Relaxed structures: WMoSi4

Films of WMoSi4 with (110) faces were cut to different thicknesses. Each has the bulk's composition, and bare surfaces. Indices refer to the conventional cell of the ordered crystal (C2/m). On the tetragonal axes of the simpler crystal in which Mo and W aren't told apart, (110) is of the type {101}. The in-plane lattice was held at the bulk's, and all atoms relaxed.

The (110) surface of WMoSi4 (C2/m), 6.0 Å film, relaxed in PBE (VASP):
12
Lattice="4.5479 0 0 -2.2634 6.0284 0 0 0 17.9804" pbc="T T F"
Si 1.053 1.34 6.662
Si 2.195 4.324 6.665
Mo 3.346 0.457 7.548
W -0.066 3.47 7.555
Si 2.264 2.577 8.493
Si -1.134 5.614 8.483
Si -0.009 1.713 9.497
Si 1.141 4.75 9.487
Mo 2.323 0.841 10.433
W -1.077 3.858 10.426
Si 1.21 3.003 11.315
Si -2.196 5.987 11.318

The (110) surface of WMoSi4 (C2/m), 8.9 Å film, relaxed in PBE (VASP):
18
Lattice="4.5479 0 0 -2.2634 6.0284 0 0 0 20.9635" pbc="T T F"
Si 1.042 1.335 6.636
Si 2.194 4.326 6.637
Mo 3.356 0.449 7.568
W -0.049 3.468 7.579
Si 2.262 2.579 8.466
Si -1.141 5.612 8.459
Si -0.015 1.717 9.471
Si 1.136 4.753 9.474
Mo 2.263 0.866 10.482
W -1.143 3.88 10.482
Si 4.541 0.015 11.493
Si 1.127 3.007 11.489
Si 3.403 2.148 12.504
Si 0.001 5.181 12.497
Mo 1.17 1.282 13.395
W 2.311 4.292 13.385
Si 3.484 0.397 14.327
Si 0.069 3.434 14.326

The (110) surface of WMoSi4 (C2/m), 11.9 Å film, relaxed in PBE (VASP):
24
Lattice="4.5479 0 0 -2.2634 6.0284 0 0 0 23.9466" pbc="T T F"
Si 1.038 1.339 6.625
Si 2.192 4.332 6.624
Mo 3.355 0.451 7.57
W -0.05 3.469 7.573
Si 2.257 2.585 8.458
Si -1.146 5.614 8.452
Si -0.024 1.721 9.467
Si 1.127 4.754 9.469
Mo 2.255 0.868 10.499
W -1.15 3.884 10.498
Si 4.538 0.012 11.476
Si 1.126 3.013 11.474
Si 3.394 2.152 12.471
Si -0.005 5.18 12.473
Mo 1.129 1.296 13.448
W 2.27 4.309 13.449
Si 3.407 0.443 14.48
Si -0.007 3.439 14.477
Si 2.266 2.579 15.495
Si -1.137 5.608 15.488
Mo 0.028 1.713 16.377
W 1.17 4.724 16.373
Si 2.345 0.826 17.321
Si -1.072 3.861 17.322
